Relaxed structures: Ru2ClBr5

In Ru2ClBr5, every Ru atom was replaced by Fe, Sb or Ir. Each began in the structure of Ru2ClBr5, and the atoms and the lattice relaxed within its symmetry.

Sb2ClBr5 (Amm2), held on the lattice of Ru2ClBr5, relaxed in PBE+D3(BJ) (VASP):
{"group": "Amm2", "cell": {"a": 5.795, "b": 11.089, "c": 6.322}, "sites": [["Br", "2b", 0.5, 0, 0.6351], ["Br", "4d", 0, 0.1848, 0.8083], ["Br", "4e", 0.5, 0.1825, 0.1908], ["Cl", "2a", 0, 0, 0.3599], ["Sb", "4c", 0.2466, 0, 0.0034]]}
